Computed properties of Hf2MoC2N (I4mm)

This crystal was built from Hf2ZrC2N (I4mm; itself made from HfC by substitution) by replacing Zr by Mo.

Method
Structure relaxed by PBEsol in the program VASP.

Computing times, on virtual CPUs of a shared Intel Xeon server
Method | k-points | One run
PBEsol (VASP) | 12×12×12 | 1.7 min on 1 CPU
One run is the wall time to compute the 6-atom cell from scratch, at fixed geometry with those k-points, plus any analysis of its bands, orbitals and charges, which differs between methods.

A machine-learned potential finds that this structure, once disturbed, distorts and gains at least 14 meV per atom. The formation energy's elemental references include diamond-cubic C. The density of states is a broadened average over interpolated bands, and can be 20% or more from the value at the Fermi level itself.

Structure
The crystal is tetragonal, I4mm (No. 107), with a = 3.151 Å, c = 13.578 Å. Its sites are C 2a (0, 0, 0.8323), 2a (0, 0, 0.5003); N 2a (0, 0, 0.1664); Mo 2a (0, 0, 0.3385); Hf 2a (0, 0, 0.9958), 2a (0, 0, 0.6667).

Stability
At 0 K, PBEsol finds no imaginary vibration at the zone centre.

Properties
Property | PBEsol
Formation energy (eV/atom) | −0.988
Volume per atom (Å³) | 11.23
Bulk modulus (GPa) | 291
Density of states at E_F (states/eV per atom) | 0.35
Shear modulus (GPa) | 184
Debye temperature from elasticity (K) | 575
Highest phonon at Γ (cm⁻¹) | 668

It has no band gap in PBEsol, and the states at the Fermi level are mainly Mo d and Hf d.